Trigonal SbSc3O6 from first principles

This crystal was modelled from BiIn3O6 (R3; itself made from In2O3 by substitution) by replacing Bi by Sb, then replacing In by Sc.

The geometry is from PBEsol (VASP, 520 eV cutoff) under symmetry constraints. Values from the machine-learned potential SevenNet-l3i5+D3(BJ) follow a separate relaxation.

Computing times, on virtual CPUs of a shared server
Method | k-points | One run
PBEsol (VASP) | 5×5×5 | 2.2 min on 1 CPU
SevenNet-l3i5+D3(BJ) | n/a | under 1 s on 1 CPU
One run is the wall time to compute the 10-atom cell from scratch, at fixed geometry with those k-points, plus any analysis of its bands, orbitals and charges, which differs between methods.

In PBEsol, the conduction edge lies off the points of symmetry and was only roughly located, which at times puts the electron mass 10% or more off.

data_SbSc3O6
_symmetry_space_group_name_H-M 'R3'
_symmetry_Int_Tables_number 146
_cell_length_a 5.485
_cell_length_b 5.485
_cell_length_c 14.155
_cell_angle_alpha 90
_cell_angle_beta 90
_cell_angle_gamma 120
loop_
_atom_site_label
_atom_site_fract_x
_atom_site_fract_y
_atom_site_fract_z
O1 0.3646 0.2845 0.0822
O2 0.0031 0.2997 0.2501
Sc1 0 0 0.6438
Sc2 0 0 0.8546
Sc3 0 0 0.1442
Sb1 0 0 0.3605

Sc has 6 O at 2.02 to 2.22 Å; Sb has 6 O at 2.26 to 2.32 Å.

At 0 K, SevenNet-l3i5+D3(BJ) finds it unstable, with imaginary vibration in a supercell of 80 atoms (down to 51i cm⁻¹).

Property | PBEsol | SevenNet-l3i5+D3(BJ)
Band gap (eV) | 2.59 | n/a
Formation energy (eV/atom) | −2.994 | −2.967
Volume per atom (Å³) | 12.29 | 12.45
Bulk modulus (GPa) | n/a | 121
Harmonic-mean electron mass (m_e) | 1.309 | n/a
Harmonic-mean hole mass (m_e) | 3.24 | n/a

In PBEsol the gap is indirect; the valence edge is mainly O p and Sb s; the conduction edge is mainly Sc d.